Computed properties of Na4MgAg (I422)

Na4MgAg was modelled from Na4MgAu (I422; itself made from Na2Au by substitution) by replacing Au by Ag.

How was it computed?
VASP relaxed the cell in PBEsol, with PBE PAW potentials (Na_pv, Mg, Ag), a 500 eV cutoff, Gaussian smearing of 0.1 eV. A copy was also relaxed with the machine-learned potential PET-OMAD-S.

Computing times, on virtual CPUs of a shared server
Method | k-points | One run
PBEsol (VASP) | 8×8×8 | 2.9 min on 1 CPU
PET-OMAD-S | n/a | under 1 s on 1 CPU
One run is the wall time to compute the 6-atom cell from scratch, at fixed geometry with those k-points, plus any analysis of its bands, orbitals and charges, which differs between methods.

The density of states is a broadened average over interpolated bands, and can be 20% or more from the value at the Fermi level itself.

What does the calculation predict?
Property | PBEsol | PET-OMAD-S
Formation energy (eV/atom) | 0.050 | 0.047
Volume per atom (Å³) | 28.88 | 28.97
Bulk modulus (GPa) | n/a | 15
Density of states at E_F (states/eV per atom) | 0.43 | n/a

It has no band gap in PBEsol.

What is known of its stability?
At 0 K, PET-OMAD-S finds no imaginary vibration in a supercell of 48 atoms. In PBEsol it is unstable against its elements.

Where are the atoms?
The crystal is tetragonal (I422). Its primitive cell in POSCAR format:
Na4MgAg
1.0
2.7795 -5.5836 0
2.7795 5.5836 0
-2.7795 0 5.5836
Na Mg Ag
4 1 1
Direct
0.4115 0.5885 0.5
0.5885 0.0885 0.1769
0.0885 0.9115 0.5
0.9115 0.4115 0.8231
0 0 0
0.5 0.5 0